Relaxed structures: Zn4SO3

In Zn4SO3, one O atom in 12 was replaced by N or F. All runs used one cell of 32 atoms, in which the atoms and the lattice relaxed.

N substituting for O in Zn4SO3 (P-43m), 1 in 12, spin-polarized, relaxed in PBE (Quantum ESPRESSO):
{"group": "I-42m", "cell": {"a": 9.622, "c": 9.656}, "sites": [["N", "2b", 0, 0, 0.5], ["O", "2a", 0, 0, 0], ["O", "4c", 0, 0.5, 0], ["O", "16j", 0.0009, 0.2507, 0.751], ["S", "8i", 0.2494, 0.2494, 0.5014], ["Zn", "8i", 0.1109, 0.1109, 0.6336], ["Zn", "8i", 0.1147, 0.1147, 0.1363], ["Zn", "16j", 0.1142, 0.3845, 0.365]]}

F substituting for O in Zn4SO3 (P-43m), 1 in 12, relaxed in PBE (Quantum ESPRESSO):
{"group": "I-42m", "cell": {"a": 9.647, "c": 9.812}, "sites": [["F", "2b", 0, 0, 0.5], ["O", "2a", 0, 0, 0], ["O", "4c", 0, 0.5, 0], ["O", "16j", 0.0012, 0.2518, 0.2449], ["S", "8i", 0.2453, 0.2453, 0.4985], ["Zn", "8i", 0.1158, 0.1158, 0.1307], ["Zn", "8i", 0.1247, 0.1247, 0.6567], ["Zn", "16j", 0.1103, 0.3854, 0.3657]]}
